Relaxed structures: Pb6SSeTe4

In Pb6SSeTe4, one Pb atom in 18 (next to 2 S and 4 Te) was replaced by Al, In or Sn. All runs used one cell of 36 atoms, in which the atoms and the lattice relaxed.

Pb6SSeTe4 (P1), relaxed in r2SCAN:
36
Lattice="-2.1008 -4.4701 8.8822 -7.7099 -2.2973 -8.8747 9.83 -6.7953 -0.0814" pbc="T T T"
Te -1.463 -6.853 -7.511
Pb 1.569 -6.737 -6.39
Te -5.033 -4.58 -5.993
Pb -1.891 -4.535 -5.152
S 1.141 -9.119 -4.605
Pb 3.964 -9.026 -3.634
Pb -5.859 -6.751 -3.578
Te -2.582 -6.826 -3.072
Te -2.588 -2.305 -3.047
Pb 0.583 -11.266 -2.262
Pb 0.576 -6.745 -2.237
Se 3.603 -6.842 -1.655
Se -6.22 -4.568 -1.598
Pb -3.179 -9.032 -0.805
Pb 6.638 -6.786 -0.837
Pb -3.186 -4.511 -0.781
Te -0.017 -9.085 -0.132
Te -0.024 -4.564 -0.107
Pb 3.098 -8.992 0.671
Pb -6.726 -6.718 0.727
Pb 3.092 -4.471 0.695
Te 6.253 -9.077 1.339
Te -3.57 -6.802 1.396
Pb -0.538 -6.686 2.516
Pb -0.545 -2.165 2.541
Te 2.69 -11.325 2.833
Te 2.683 -6.804 2.858
Pb 5.825 -6.758 3.698
Pb -3.998 -4.484 3.754
S -0.966 -9.068 4.302
S -0.972 -4.547 4.326
Pb 1.857 -8.975 5.273
Te 5.135 -9.049 5.778
Pb -1.531 -6.695 6.67
Se 1.496 -6.791 7.252
Te -2.131 -4.513 8.799

Pb6SSeTe4 (P1), relaxed in r2SCAN+rVV10:
36
Lattice="-2.0738 -4.4602 8.7821 -7.6733 -2.272 -8.7793 9.7569 -6.7463 -0.0508" pbc="T T T"
Te -1.481 -6.79 -7.393
Pb 1.555 -6.697 -6.335
Te -5.015 -4.534 -5.897
Pb -1.868 -4.507 -5.095
S 1.106 -9.047 -4.497
Pb 3.94 -8.971 -3.598
Pb -5.813 -6.718 -3.564
Te -2.584 -6.773 -3.009
Te -2.587 -2.28 -2.993
Pb 0.58 -11.192 -2.252
Pb 0.577 -6.699 -2.236
Se 3.56 -6.779 -1.582
Se -6.194 -4.525 -1.548
Pb -3.168 -8.984 -0.794
Pb 6.583 -6.745 -0.813
Pb -3.171 -4.492 -0.778
Te -0.037 -9.018 -0.087
Te -0.04 -4.525 -0.071
Te -0.044 -0.032 -0.055
Pb 3.072 -8.951 0.647
Pb -6.681 -6.698 0.681
Pb 3.069 -4.458 0.663
Te 6.196 -9.011 1.371
Te -3.558 -6.758 1.406
Pb -0.522 -6.665 2.463
Pb -0.525 -2.172 2.479
Te 2.665 -11.248 2.851
Te 2.662 -6.755 2.867
Pb 5.809 -6.728 3.669
Pb -3.945 -4.474 3.703
S -0.971 -9.014 4.301
S -0.974 -4.521 4.317
Pb 1.863 -8.938 5.2
Te 5.093 -8.993 5.754
Pb -1.5 -6.667 6.562
Se 1.482 -6.746 7.216

In substituting for Pb (next to 2 S and 4 Te) in Pb6SSeTe4 (P1), 1 in 18, relaxed in r2SCAN:
36
Lattice="-2.0884 -4.4852 8.8993 -7.6797 -2.2731 -8.8793 9.7723 -6.7641 -0.0535" pbc="T T T"
Te -1.32 -6.79 -7.46
In 1.528 -6.748 -6.247
Te -5.022 -4.54 -5.999
Pb -1.859 -4.524 -5.146
S 1.117 -8.957 -4.627
Pb 3.952 -8.998 -3.604
Pb -5.84 -6.755 -3.565
Te -2.608 -6.776 -3.063
Te -2.59 -2.265 -3.052
Pb 0.571 -11.254 -2.213
Pb 0.567 -6.795 -2.189
Se 3.568 -6.784 -1.638
Se -6.19 -4.531 -1.59
Pb -3.155 -9.014 -0.779
Pb 6.616 -6.768 -0.814
Pb -3.143 -4.5 -0.77
Te -0.037 -9.05 -0.099
Te 0.017 -4.519 -0.082
Pb 3.059 -8.999 0.7
Pb -6.704 -6.747 0.735
Pb 3.131 -4.485 0.726
Te 6.201 -9.028 1.366
Te -3.565 -6.762 1.403
Pb -0.547 -6.736 2.542
Pb -0.549 -2.206 2.558
Te 2.506 -11.278 2.84
Te 2.664 -6.759 2.868
Pb 5.811 -6.741 3.724
Pb -3.997 -4.495 3.757
S -0.975 -9.07 4.273
S -1.04 -4.511 4.313
Pb 1.85 -8.993 5.309
Te 5.088 -9.017 5.805
Pb -1.516 -6.72 6.699
Se 1.476 -6.753 7.276
Te -2.121 -4.501 8.806

In substituting for Pb (next to 2 S and 4 Te) in Pb6SSeTe4 (P1), 1 in 18, relaxed in PBEsol:
36
Lattice="-2.041 -4.4366 8.6876 -7.6 -2.241 -8.6866 9.6369 -6.6715 -0.0222" pbc="T T T"
Te -1.398 -6.693 -7.245
In 1.52 -6.649 -6.236
Te -4.956 -4.471 -5.795
Pb -1.824 -4.463 -5.031
S 1.07 -8.884 -4.383
Pb 3.893 -8.896 -3.581
Pb -5.783 -6.679 -3.576
Te -2.585 -6.682 -2.941
Te -2.568 -2.234 -2.931
Pb 0.588 -11.089 -2.301
Pb 0.557 -6.723 -2.225
Se 3.506 -6.677 -1.506
Se -6.122 -4.467 -1.484
Pb -3.151 -8.899 -0.778
Pb 6.491 -6.681 -0.787
Pb -3.107 -4.448 -0.768
Te -0.064 -8.929 -0.016
Te 9.58 -6.65 -0.026
Te -0.017 -4.455 -0.017
Pb 3.013 -8.892 0.596
Pb -6.615 -6.681 0.613
Pb 3.091 -4.441 0.629
Te 6.104 -8.905 1.415
Te -3.53 -6.674 1.428
Pb -0.506 -6.671 2.398
Pb -0.499 -2.202 2.374
Te 2.537 -11.126 2.856
Te 2.641 -6.67 2.878
Pb 5.767 -6.665 3.646
Pb -3.986 -4.445 3.639
S -0.964 -8.95 4.279
S -1.003 -4.444 4.321
Pb 1.842 -8.883 5.114
Te 5.032 -8.897 5.748
Pb -1.473 -6.615 6.455
Se 1.464 -6.668 7.192

In substituting for Pb (next to 2 S and 4 Te) in Pb6SSeTe4 (P1), 1 in 18, relaxed in r2SCAN+rVV10:
36
Lattice="-2.0636 -4.4653 8.7782 -7.6435 -2.2591 -8.7693 9.7084 -6.7263 -0.0366" pbc="T T T"
Te -1.351 -6.751 -7.338
In 1.522 -6.705 -6.225
Te -4.998 -4.51 -5.892
Pb -1.841 -4.5 -5.082
S 1.098 -8.895 -4.532
Pb 3.93 -8.954 -3.587
Pb -5.801 -6.719 -3.559
Te -2.602 -6.738 -2.997
Te -2.585 -2.251 -2.989
Pb 0.576 -11.187 -2.226
Pb 0.566 -6.764 -2.192
Se 3.531 -6.741 -1.57
Se -6.165 -4.506 -1.54
Pb -3.144 -8.971 -0.778
Pb 6.558 -6.733 -0.801
Pb -3.125 -4.48 -0.769
Te -0.05 -9.01 -0.053
Te 0 -4.492 -0.048
Pb 3.046 -8.952 0.653
Pb -6.654 -6.719 0.67
Pb 3.115 -4.467 0.677
Te 6.155 -8.977 1.386
Te -3.55 -6.727 1.409
Pb -0.526 -6.709 2.479
Pb -0.525 -2.195 2.483
Te 2.502 -11.216 2.836
Te 2.648 -6.725 2.865
Pb 5.794 -6.711 3.678
Pb -3.968 -4.477 3.691
S -0.973 -9.039 4.253
S -1.029 -4.488 4.302
Pb 1.853 -8.949 5.205
Te 5.052 -8.968 5.762
Pb -1.491 -6.678 6.574
Se 1.467 -6.719 7.221
Te 7.6 -11.192 8.68

Sn substituting for Pb (next to 2 S and 4 Te) in Pb6SSeTe4 (P1), 1 in 18, relaxed in r2SCAN:
36
Lattice="-2.1242 -4.4682 8.9182 -7.6916 -2.2736 -8.8743 9.8334 -6.767 -0.0938" pbc="T T T"
Te -1.398 -6.797 -7.502
Sn 1.56 -6.739 -6.326
Te -5.007 -4.535 -5.996
Pb -1.899 -4.522 -5.153
S 1.178 -8.92 -4.66
Pb 3.971 -8.985 -3.629
Pb -5.88 -6.738 -3.558
Te -2.562 -6.777 -3.059
Te -2.575 -2.278 -3.045
Pb 0.571 -11.249 -2.215
Pb 0.56 -6.754 -2.21
Se 3.631 -6.789 -1.658
Se -6.215 -4.526 -1.588
Pb -3.19 -8.999 -0.776
Pb 6.625 -6.76 -0.84
Pb -3.199 -4.494 -0.759
Te -0.009 -9.034 -0.121
Te -0.017 -4.519 -0.072
Pb 3.077 -8.983 0.688
Pb 3.113 -4.472 0.713
Pb -6.737 -6.715 0.758
Te 6.268 -9.025 1.345
Te -3.561 -6.763 1.419
Pb -0.546 -6.69 2.519
Pb -0.561 -2.192 2.566
Te 2.662 -11.271 2.847
Te 2.689 -6.766 2.86
Pb 5.793 -6.73 3.705
Pb -4.079 -4.477 3.777
S -0.946 -9.144 4.253
S -0.953 -4.508 4.324
Pb 1.842 -8.983 5.301
Te 5.126 -9.009 5.796
Pb -1.563 -6.696 6.726
Se 1.488 -6.759 7.27
Te -2.134 -4.506 8.804

Sn substituting for Pb (next to 2 S and 4 Te) in Pb6SSeTe4 (P1), 1 in 18, relaxed in PBEsol:
36
Lattice="-2.0536 -4.4189 8.7067 -7.6056 -2.2608 -8.7104 9.6719 -6.6985 -0.0552" pbc="T T T"
Te -1.424 -6.755 -7.326
Sn 1.539 -6.637 -6.26
Te -4.955 -4.511 -5.847
Pb -1.837 -4.483 -5.056
S 1.105 -8.922 -4.498
S 1.108 -4.643 -4.498
Pb 3.912 -8.89 -3.584
Pb -5.767 -6.658 -3.551
Te -2.568 -6.734 -2.987
Te -2.568 -2.275 -2.969
Pb 0.577 -11.087 -2.255
Pb 0.565 -6.666 -2.214
Se 3.53 -6.741 -1.564
Se -6.141 -4.501 -1.531
Pb -3.148 -8.915 -0.792
Pb 6.516 -6.695 -0.811
Pb -3.146 -4.457 -0.771
Te -0.05 -8.983 -0.054
Te -0.04 -4.498 -0.05
Te -0.048 -0.025 -0.059
Pb 3.037 -8.874 0.623
Pb -6.624 -6.631 0.653
Pb 3.066 -4.412 0.652
Te 6.146 -8.952 1.356
Te -3.524 -6.716 1.393
Pb -0.507 -6.591 2.417
Pb -0.514 -2.125 2.444
Te 2.613 -11.169 2.82
Te 2.653 -6.711 2.843
Pb 5.776 -6.667 3.634
Pb -3.928 -4.433 3.667
S -0.977 -4.488 4.288
Pb 1.851 -8.865 5.141
Te 5.042 -8.93 5.701
Pb -1.489 -6.568 6.499
Se 1.47 -6.699 7.16

Sn substituting for Pb (next to 2 S and 4 Te) in Pb6SSeTe4 (P1), 1 in 18, relaxed in r2SCAN+rVV10:
36
Lattice="-2.0785 -4.4526 8.8024 -7.6609 -2.2616 -8.7891 9.7496 -6.7291 -0.055" pbc="T T T"
Te -1.429 -6.762 -7.393
Sn 1.54 -6.692 -6.272
Te -4.999 -4.512 -5.908
Pb -1.871 -4.501 -5.103
S 1.127 -8.893 -4.562
Pb 3.941 -8.942 -3.598
Pb -5.822 -6.706 -3.559
Te -2.577 -6.745 -3.009
Te -2.581 -2.267 -2.998
Pb 0.572 -11.183 -2.22
Pb 0.561 -6.72 -2.202
Se 3.569 -6.753 -1.588
Se -6.187 -4.506 -1.55
Pb -3.167 -8.96 -0.784
Pb 6.57 -6.727 -0.815
Pb -3.169 -4.478 -0.769
Te -0.033 -8.997 -0.08
Te -0.033 -4.498 -0.05
Pb 3.058 -8.94 0.656
Pb -6.678 -6.687 0.692
Pb 3.093 -4.453 0.679
Te 6.2 -8.978 1.373
Te -3.548 -6.734 1.413
Pb -0.523 -6.658 2.463
Pb -0.534 -2.179 2.501
Te 2.631 -11.215 2.852
Te 2.665 -6.734 2.865
Pb 5.793 -6.701 3.673
Pb -3.992 -4.463 3.71
S -0.948 -9.102 4.229
S -0.968 -4.494 4.307
Pb 1.859 -8.936 5.218
Te 5.084 -8.965 5.763
Pb -1.513 -6.651 6.602
Se 1.481 -6.725 7.225
Te -2.108 -4.483 8.712
